Relaxed structures: GaAlP2

In GaAlP2, every P atom was replaced by As or Bi. Each began in the structure of GaAlP2, and the atoms and the lattice relaxed within its symmetry.

GaAlP2 (I-42d), relaxed in r2SCAN (our DFT code):
{"group": "I-42d", "cell": {"a": 5.466, "c": 10.936}, "sites": [["Al", "4b", 0, 0, 0.5], ["Ga", "4a", 0, 0, 0], ["P", "8d", 0.2496, 0.75, 0.125]]}

GaAlP2 (I-42d), relaxed in vdW-DF3-opt1 (Quantum ESPRESSO):
{"group": "I-42d", "cell": {"a": 5.464, "c": 10.934}, "sites": [["Al", "4b", 0, 0, 0.5], ["Ga", "4a", 0, 0, 0], ["P", "8d", 0.2499, 0.75, 0.125]]}

GaAlP2 (I-42d), relaxed in r2SCAN+D4 (our DFT code):
{"group": "I-42d", "cell": {"a": 5.447, "c": 10.898}, "sites": [["Al", "4b", 0, 0, 0.5], ["Ga", "4a", 0, 0, 0], ["P", "8d", 0.2495, 0.75, 0.125]]}

GaAlP2 (I-42d), relaxed in optB88-vdW (CP2K):
{"group": "I-42d", "cell": {"a": 5.507, "c": 11.033}, "sites": [["Al", "4b", 0, 0, 0.5], ["Ga", "4a", 0, 0, 0], ["P", "8d", 0.2467, 0.75, 0.625]]}

GaAlAs2 (I-42d), relaxed in vdW-DF3-opt1 (Quantum ESPRESSO):
{"group": "I-42d", "cell": {"a": 5.685, "c": 11.377}, "sites": [["Al", "4b", 0, 0, 0.5], ["As", "8d", 0.2496, 0.75, 0.625], ["Ga", "4a", 0, 0, 0]]}

GaAlAs2 (I-42d), relaxed in optB88-vdW (CP2K):
{"group": "I-42d", "cell": {"a": 5.753, "c": 11.521}, "sites": [["Al", "4b", 0, 0, 0.5], ["As", "8d", 0.2465, 0.75, 0.625], ["Ga", "4a", 0, 0, 0]]}

GaAlBi2 (I-42d), relaxed in PBEsol (our DFT code):
{"group": "I-42d", "cell": {"a": 6.342, "c": 12.686}, "sites": [["Al", "4b", 0, 0, 0.5], ["Bi", "8d", 0.2482, 0.75, 0.125], ["Ga", "4a", 0, 0, 0]]}

GaAlBi2 (I-42d), relaxed in vdW-DF3-opt1 (Quantum ESPRESSO):
{"group": "I-42d", "cell": {"a": 6.354, "c": 12.712}, "sites": [["Al", "4b", 0, 0, 0.5], ["Bi", "8d", 0.2488, 0.75, 0.125], ["Ga", "4a", 0, 0, 0]]}

GaAlBi2 (I-42d), relaxed in r2SCAN+D4 (our DFT code):
{"group": "I-42d", "cell": {"a": 6.335, "c": 12.673}, "sites": [["Al", "4b", 0, 0, 0.5], ["Bi", "8d", 0.2486, 0.75, 0.125], ["Ga", "4a", 0, 0, 0]]}

GaAlBi2 (I-42d), relaxed in optB88-vdW (CP2K):
{"group": "I-42d", "cell": {"a": 6.456, "c": 12.933}, "sites": [["Al", "4b", 0, 0, 0.5], ["Bi", "8d", 0.2484, 0.75, 0.625], ["Ga", "4a", 0, 0, 0]]}

GaAlAs2 (I-42d), held on the lattice of GaAlP2, relaxed in r2SCAN (our DFT code):
{"group": "I-42d", "cell": {"a": 5.466, "c": 10.936}, "sites": [["Al", "4b", 0, 0, 0.5], ["As", "8d", 0.2499, 0.75, 0.125], ["Ga", "4a", 0, 0, 0]]}

GaAlAs2 (I-42d), held on the lattice of GaAlP2, relaxed in vdW-DF3-opt1 (Quantum ESPRESSO):
{"group": "I-42d", "cell": {"a": 5.464, "c": 10.934}, "sites": [["Al", "4b", 0, 0, 0.5], ["As", "8d", 0.2499, 0.75, 0.625], ["Ga", "4a", 0, 0, 0]]}

GaAlAs2 (I-42d), held on the lattice of GaAlP2, relaxed in optB88-vdW (CP2K):
{"group": "I-42d", "cell": {"a": 5.507, "c": 11.034}, "sites": [["Al", "4b", 0, 0, 0.5], ["As", "8d", 0.247, 0.75, 0.625], ["Ga", "4a", 0, 0, 0]]}
